Relaxed structures: GeSiO4

In GeSiO4, every Ge atom was replaced by Sn or Hf. Each began in the structure of GeSiO4, and the atoms and the lattice relaxed within its symmetry.

GeSiO4 (C2/c), unstable to distortion according to a learned potential, relaxed in PBEsol (VASP):
{"group": "C2/c", "cell": {"a": 4.888, "b": 15.268, "c": 5.372, "beta": 114.72}, "sites": [["Ge", "4e", 0, 0.316, 0.25], ["O", "4a", 0, 0, 0], ["O", "4d", 0.25, 0.25, 0.5], ["O", "8f", 0.1959, 0.3815, 0.1143], ["Si", "4e", 0, 0.0588, 0.75]]}

HfSiO4 (C2/c), relaxed in PBEsol (VASP):
{"group": "C2/c", "cell": {"a": 5.367, "b": 16.641, "c": 5.421, "beta": 113.04}, "sites": [["Hf", "4e", 0, 0.3228, 0.25], ["O", "4a", 0, 0, 0], ["O", "4d", 0.25, 0.25, 0.5], ["O", "8f", 0.2286, 0.3902, 0.134], ["Si", "4e", 0, 0.0542, 0.75]]}

HfSiO4 (C2/c), held on the lattice of GeSiO4, relaxed in PBEsol (VASP):
{"group": "C2/c", "cell": {"a": 4.888, "b": 15.268, "c": 5.372, "beta": 114.73}, "sites": [["Hf", "4e", 0, 0.3289, 0.25], ["O", "4a", 0, 0, 0], ["O", "4d", 0.25, 0.25, 0.5], ["O", "8f", 0.2076, 0.3885, 0.0712], ["Si", "4e", 0, 0.0551, 0.75]]}
